Relaxed structures: BaPd2Sn

In BaPd2Sn, a fraction x of the Ba atoms was replaced by Sr. Every composition used one cell of 12 atoms with 3 of these sites, and the atoms and the lattice relaxed.

BaPd2Sn (C2/m), relaxed in PBEsol (our DFT code):
{"group": "C2/m", "cell": {"a": 7.976, "b": 4.602, "c": 6.08, "beta": 115.94}, "sites": [["Ba", "2a", 0, 0, 0], ["Pd", "4i", 0.1953, 0, 0.5858], ["Sn", "2d", 0, 0.5, 0.5]]}

BaPd2Sn (C2/m), relaxed in r2SCAN (our DFT code):
{"group": "C2/m", "cell": {"a": 8.042, "b": 4.64, "c": 6.179, "beta": 115.73}, "sites": [["Ba", "2a", 0, 0, 0], ["Pd", "4i", 0.1945, 0, 0.5834], ["Sn", "2d", 0, 0.5, 0.5]]}

BaPd2Sn (C2/m), relaxed in HSE06 (our DFT code):
{"group": "C2/m", "cell": {"a": 8.066, "b": 4.654, "c": 6.16, "beta": 115.86}, "sites": [["Ba", "2a", 0, 0, 0], ["Pd", "4i", 0.1939, 0, 0.5818], ["Sn", "2d", 0, 0.5, 0.5]]}

BaPd2Sn (started in C2/m), relaxed in BLYP (SIESTA):
{"group": "R-3m", "cell": {"a": 4.784, "c": 16.963}, "sites": [["Ba", "3a", 0, 0, 0], ["Pd", "6c", 0, 0, 0.1978], ["Sn", "3b", 0, 0, 0.5]]}

Ba2SrPd6Sn3 (C2/m), relaxed in r2SCAN (our DFT code):
{"group": "C2/m", "cell": {"a": 8.013, "b": 13.912, "c": 6.076, "beta": 116.07}, "sites": [["Ba", "4g", 0, 0.3336, 0], ["Pd", "4i", 0.1927, 0, 0.5739], ["Pd", "8j", 0.1963, 0.3326, 0.5913], ["Sn", "2d", 0, 0.5, 0.5], ["Sn", "4h", 0, 0.1652, 0.5], ["Sr", "2a", 0, 0, 0]]}

Ba2SrPd6Sn3 (C2/m), relaxed in HSE06 (our DFT code):
{"group": "C2/m", "cell": {"a": 8.036, "b": 13.944, "c": 6.063, "beta": 116.18}, "sites": [["Ba", "4g", 0, 0.3336, 0], ["Pd", "4i", 0.1926, 0, 0.5727], ["Pd", "8j", 0.1958, 0.3325, 0.5902], ["Sn", "2d", 0, 0.5, 0.5], ["Sn", "4h", 0, 0.1649, 0.5], ["Sr", "2a", 0, 0, 0]]}

Ba2SrPd6Sn3 (C2/m), relaxed in BLYP (SIESTA):
{"group": "C2/m", "cell": {"a": 8.275, "b": 14.321, "c": 6.187, "beta": 116.57}, "sites": [["Ba", "4g", 0, 0.3337, 0], ["Pd", "4i", 0.1939, 0, 0.5805], ["Pd", "8j", 0.2009, 0.3332, 0.6024], ["Sn", "2d", 0, 0.5, 0.5], ["Sn", "4h", 0, 0.1663, 0.5], ["Sr", "2a", 0, 0, 0]]}

BaSr2Pd6Sn3 (C2/m), relaxed in r2SCAN (our DFT code):
{"group": "C2/m", "cell": {"a": 7.993, "b": 13.894, "c": 5.964, "beta": 116.54}, "sites": [["Ba", "2b", 0, 0.5, 0], ["Pd", "4i", 0.1983, 0.5, 0.601], ["Pd", "8j", 0.1948, 0.1656, 0.5818], ["Sn", "2c", 0, 0, 0.5], ["Sn", "4h", 0, 0.3313, 0.5], ["Sr", "4g", 0, 0.1673, 0]]}

SrPd2Sn (C2/m), relaxed in PBEsol (our DFT code):
{"group": "C2/m", "cell": {"a": 7.939, "b": 4.584, "c": 5.773, "beta": 117.41}, "sites": [["Pd", "4i", 0.198, 0, 0.5939], ["Sn", "2d", 0, 0.5, 0.5], ["Sr", "2a", 0, 0, 0]]}

SrPd2Sn (C2/m), relaxed in HSE06 (our DFT code):
{"group": "C2/m", "cell": {"a": 8.015, "b": 4.627, "c": 5.843, "beta": 117.35}, "sites": [["Pd", "4i", 0.1972, 0, 0.5914], ["Sn", "2d", 0, 0.5, 0.5], ["Sr", "2a", 0, 0, 0]]}
